Relaxed structures: Ba2CuO2Te

Superlattices of Ba2CuO2Te and Sr2CuO2Te were built with (001) interfaces. Each has n planes of Ba and then n of Sr, and n was varied. Indices refer to the conventional cell of the ordered crystal (P4/mmm). Each stands free: its atoms and lattice relaxed, so the two kinds of layer share one in-plane lattice. The two pure crystals are given unstrained, in the same structure.

Sr2CuO2Te (P4/mmm), relaxed in PBE (VASP):
{"group": "P4/mmm", "cell": {"a": 4.033, "c": 7.408}, "sites": [["Cu", "1b", 0, 0, 0.5], ["O", "2e", 0, 0.5, 0.5], ["Sr", "2h", 0.5, 0.5, 0.278], ["Te", "1a", 0, 0, 0]]}
